Relaxed structures: ScMn2Si2

In ScMn2Si2, a fraction x of the Mn atoms was replaced by Ru. Every composition used one cell of 10 atoms with 4 of these sites, and the atoms and the lattice relaxed.

ScMn2Si2 (I4/mmm), spin-polarized, relaxed in r2SCAN (our DFT code):
{"group": "I4/mmm", "cell": {"a": 3.761, "c": 10.39}, "sites": [["Mn", "4d", 0, 0.5, 0.25], ["Sc", "2a", 0, 0, 0], ["Si", "4e", 0, 0, 0.3871]]}

ScMn2Si2 (started in I4/mmm), spin-polarized, relaxed in SCAN+rVV10 (VASP):
{"group": "Fmmm", "cell": {"a": 5.306, "b": 5.316, "c": 10.25}, "sites": [["Mn", "8f", 0.25, 0.25, 0.25], ["Sc", "4a", 0, 0, 0], ["Si", "8i", 0, 0, 0.3856]]}

ScMn2Si2 (started in I4/mmm), spin-polarized, relaxed in r2SCAN+rVV10 (our DFT code):
{"group": "Fmmm", "cell": {"a": 5.305, "b": 5.305, "c": 10.368}, "sites": [["Mn", "8f", 0.25, 0.25, 0.25], ["Sc", "4a", 0, 0, 0], ["Si", "8i", 0, 0, 0.3871]]}

Sc2Mn3RuSi4 (C222), spin-polarized, relaxed in PBEsol (our DFT code) (doubtful: it relaxed to a cell whose proportions differ from the given one's by over 8%):
{"group": "C222", "cell": {"a": 5.366, "b": 10.095, "c": 5.364}, "sites": [["Mn", "2a", 0, 0, 0], ["Mn", "2c", 0, 0.5, 0.5], ["Mn", "2d", 0, 0, 0.5], ["Ru", "2b", 0, 0.5, 0], ["Sc", "4k", 0.25, 0.25, 0.7505], ["Si", "8l", 0.2445, 0.134, 0.254]]}

ScMnRuSi2 (started in I-4m2), spin-polarized, relaxed in SCAN+rVV10 (VASP):
{"group": "F222", "cell": {"a": 5.461, "b": 5.473, "c": 10.087}, "sites": [["Mn", "4c", 0.25, 0.25, 0.25], ["Ru", "4d", 0.25, 0.25, 0.75], ["Sc", "4a", 0, 0, 0], ["Si", "8g", 0, 0, 0.3844]]}

ScMnRuSi2 (I-4m2), spin-polarized, relaxed in r2SCAN+rVV10 (our DFT code):
{"group": "I-4m2", "cell": {"a": 3.869, "c": 10.167}, "sites": [["Mn", "2d", 0, 0.5, 0.75], ["Ru", "2c", 0, 0.5, 0.25], ["Sc", "2a", 0, 0, 0], ["Si", "4e", 0, 0, 0.3851]]}

Sc2MnRu3Si4 (C222), spin-polarized, relaxed in PBEsol (our DFT code) (doubtful: it relaxed to a cell whose proportions differ from the given one's by over 8%):
{"group": "C222", "cell": {"a": 5.652, "b": 9.54, "c": 5.648}, "sites": [["Mn", "2b", 0, 0.5, 0], ["Ru", "2a", 0, 0, 0], ["Ru", "2c", 0, 0.5, 0.5], ["Ru", "2d", 0, 0, 0.5], ["Sc", "4k", 0.25, 0.25, 0.7525], ["Si", "8l", 0.25, 0.1262, 0.251]]}

ScRu2Si2 (I4/mmm), relaxed in r2SCAN (our DFT code):
{"group": "I4/mmm", "cell": {"a": 4.116, "c": 9.248}, "sites": [["Ru", "4d", 0, 0.5, 0.25], ["Sc", "2a", 0, 0, 0], ["Si", "4e", 0, 0, 0.3704]]}

ScRu2Si2 (I4/mmm), relaxed in PBEsol (our DFT code) (doubtful: it relaxed to a cell whose proportions differ from the given one's by over 8%):
{"group": "I4/mmm", "cell": {"a": 4.089, "c": 9.253}, "sites": [["Ru", "4d", 0, 0.5, 0.25], ["Sc", "2a", 0, 0, 0], ["Si", "4e", 0, 0, 0.3716]]}

ScRu2Si2 (I4/mmm), relaxed in r2SCAN+rVV10 (our DFT code):
{"group": "I4/mmm", "cell": {"a": 4.107, "c": 9.23}, "sites": [["Ru", "4d", 0, 0.5, 0.25], ["Sc", "2a", 0, 0, 0], ["Si", "4e", 0, 0, 0.3708]]}
